Relaxed structures: Y2N

In Y2N, every Y atom was replaced by Sc, La or Lu. Each began in the structure of Y2N, and the atoms and the lattice relaxed within its symmetry.

Y2N (P-3m1), relaxed in r2SCAN (our DFT code):
{"group": "P-3m1", "cell": {"a": 3.514, "c": 5.964}, "sites": [["N", "1a", 0, 0, 0], ["Y", "2d", "1/3", "2/3", 0.2227]]}

Y2N (P-3m1), relaxed in PBEsol (our DFT code):
{"group": "P-3m1", "cell": {"a": 3.464, "c": 5.928}, "sites": [["N", "1a", 0, 0, 0], ["Y", "2d", "1/3", "2/3", 0.2217]]}

Y2N (P-3m1), relaxed in WC (GPAW):
{"group": "P-3m1", "cell": {"a": 3.461, "c": 5.918}, "sites": [["N", "1a", 0, 0, 0], ["Y", "2d", "1/3", "2/3", 0.222]]}

Y2N (P-3m1), relaxed in r2SCAN+rVV10 (VASP):
{"group": "P-3m1", "cell": {"a": 3.506, "c": 5.94}, "sites": [["N", "1a", 0, 0, 0], ["Y", "2d", "1/3", "2/3", 0.2239]]}

Y2N (P-3m1), relaxed in MS-B86bl (VASP):
{"group": "P-3m1", "cell": {"a": 3.522, "c": 5.979}, "sites": [["N", "1a", 0, 0, 0], ["Y", "2d", "1/3", "2/3", 0.2225]]}

Y2N (P-3m1), relaxed in HSE06 (our DFT code):
{"group": "P-3m1", "cell": {"a": 3.503, "c": 5.958}, "sites": [["N", "1a", 0, 0, 0], ["Y", "2d", "1/3", "2/3", 0.222]]}

Y2N (P-3m1), relaxed in optB88-vdW (CP2K):
{"group": "P-3m1", "cell": {"a": 3.5, "c": 5.938}, "sites": [["N", "1a", 0, 0, 0], ["Y", "2d", "1/3", "2/3", 0.2252]]}

Sc2N (P-3m1), relaxed in PBEsol (our DFT code):
{"group": "P-3m1", "cell": {"a": 3.194, "c": 5.362}, "sites": [["N", "1a", 0, 0, 0], ["Sc", "2d", "1/3", "2/3", 0.2249]]}

Sc2N (P-3m1), relaxed in WC (GPAW):
{"group": "P-3m1", "cell": {"a": 3.194, "c": 5.356}, "sites": [["N", "1a", 0, 0, 0], ["Sc", "2d", "1/3", "2/3", 0.2255]]}

Sc2N (P-3m1), relaxed in r2SCAN+rVV10 (VASP):
{"group": "P-3m1", "cell": {"a": 3.226, "c": 5.379}, "sites": [["N", "1a", 0, 0, 0], ["Sc", "2d", "1/3", "2/3", 0.2279]]}

Sc2N (P-3m1), relaxed in MS-B86bl (VASP):
{"group": "P-3m1", "cell": {"a": 3.255, "c": 5.413}, "sites": [["N", "1a", 0, 0, 0], ["Sc", "2d", "1/3", "2/3", 0.2283]]}

Sc2N (P-3m1), relaxed in HSE06 (our DFT code):
{"group": "P-3m1", "cell": {"a": 3.221, "c": 5.375}, "sites": [["N", "1a", 0, 0, 0], ["Sc", "2d", "1/3", "2/3", 0.2266]]}

Sc2N (P-3m1), relaxed in optB88-vdW (CP2K):
{"group": "P-3m1", "cell": {"a": 3.22, "c": 5.38}, "sites": [["N", "1a", 0, 0, 0], ["Sc", "2d", "1/3", "2/3", 0.227]]}

La2N (P-3m1), relaxed in PBEsol (our DFT code):
{"group": "P-3m1", "cell": {"a": 3.618, "c": 6.659}, "sites": [["La", "2d", "1/3", "2/3", 0.2102], ["N", "1a", 0, 0, 0]]}

La2N (P-3m1), relaxed in WC (GPAW):
{"group": "P-3m1", "cell": {"a": 3.627, "c": 6.649}, "sites": [["La", "2d", "1/3", "2/3", 0.2112], ["N", "1a", 0, 0, 0]]}

La2N (P-3m1), relaxed in r2SCAN+rVV10 (VASP):
{"group": "P-3m1", "cell": {"a": 3.667, "c": 6.707}, "sites": [["La", "2d", "1/3", "2/3", 0.2098], ["N", "1a", 0, 0, 0]]}

La2N (P-3m1), relaxed in HSE06 (our DFT code):
{"group": "P-3m1", "cell": {"a": 3.683, "c": 6.773}, "sites": [["La", "2d", "1/3", "2/3", 0.2057], ["N", "1a", 0, 0, 0]]}

La2N (P-3m1), relaxed in optB88-vdW (CP2K):
{"group": "P-3m1", "cell": {"a": 3.713, "c": 6.672}, "sites": [["La", "2d", "1/3", "2/3", 0.2143], ["N", "1a", 0, 0, 0]]}

Lu2N (P-3m1), relaxed in r2SCAN (our DFT code):
{"group": "P-3m1", "cell": {"a": 3.394, "c": 5.657}, "sites": [["Lu", "2d", "1/3", "2/3", 0.2304], ["N", "1a", 0, 0, 0]]}

Lu2N (P-3m1), relaxed in PBEsol (our DFT code):
{"group": "P-3m1", "cell": {"a": 3.352, "c": 5.637}, "sites": [["Lu", "2d", "1/3", "2/3", 0.2295], ["N", "1a", 0, 0, 0]]}

Lu2N (P-3m1), relaxed in WC (GPAW):
{"group": "P-3m1", "cell": {"a": 3.358, "c": 5.637}, "sites": [["Lu", "2d", "1/3", "2/3", 0.2304], ["N", "1a", 0, 0, 0]]}

Lu2N (P-3m1), relaxed in r2SCAN+rVV10 (VASP):
{"group": "P-3m1", "cell": {"a": 3.391, "c": 5.641}, "sites": [["Lu", "2d", "1/3", "2/3", 0.2321], ["N", "1a", 0, 0, 0]]}

Lu2N (P-3m1), relaxed in MS-B86bl (VASP):
{"group": "P-3m1", "cell": {"a": 3.401, "c": 5.639}, "sites": [["Lu", "2d", "1/3", "2/3", 0.2345], ["N", "1a", 0, 0, 0]]}

Lu2N (P-3m1), relaxed in HSE06 (our DFT code):
{"group": "P-3m1", "cell": {"a": 3.416, "c": 5.696}, "sites": [["Lu", "2d", "1/3", "2/3", 0.2297], ["N", "1a", 0, 0, 0]]}

Lu2N (P-3m1), held on the lattice of Y2N, relaxed in r2SCAN (our DFT code):
{"group": "P-3m1", "cell": {"a": 3.514, "c": 5.965}, "sites": [["Lu", "2d", "1/3", "2/3", 0.2197], ["N", "1a", 0, 0, 0]]}

Lu2N (P-3m1), held on the lattice of Y2N, relaxed in PBEsol (our DFT code):
{"group": "P-3m1", "cell": {"a": 3.464, "c": 5.928}, "sites": [["Lu", "2d", "1/3", "2/3", 0.2189], ["N", "1a", 0, 0, 0]]}

Lu2N (P-3m1), held on the lattice of Y2N, relaxed in WC (GPAW):
{"group": "P-3m1", "cell": {"a": 3.461, "c": 5.918}, "sites": [["Lu", "2d", "1/3", "2/3", 0.2202], ["N", "1a", 0, 0, 0]]}

Lu2N (P-3m1), held on the lattice of Y2N, relaxed in r2SCAN+rVV10 (VASP):
{"group": "P-3m1", "cell": {"a": 3.506, "c": 5.94}, "sites": [["Lu", "2d", "1/3", "2/3", 0.2215], ["N", "1a", 0, 0, 0]]}

Lu2N (P-3m1), held on the lattice of Y2N, relaxed in MS-B86bl (VASP):
{"group": "P-3m1", "cell": {"a": 3.522, "c": 5.979}, "sites": [["Lu", "2d", "1/3", "2/3", 0.218], ["N", "1a", 0, 0, 0]]}

Lu2N (P-3m1), held on the lattice of Y2N, relaxed in HSE06 (our DFT code):
{"group": "P-3m1", "cell": {"a": 3.503, "c": 5.957}, "sites": [["Lu", "2d", "1/3", "2/3", 0.2214], ["N", "1a", 0, 0, 0]]}

Lu2N (P-3m1), held on the lattice of Y2N, relaxed in optB88-vdW (CP2K):
{"group": "P-3m1", "cell": {"a": 3.501, "c": 5.938}, "sites": [["Lu", "2d", "1/3", "2/3", 0.2201], ["N", "1a", 0, 0, 0]]}
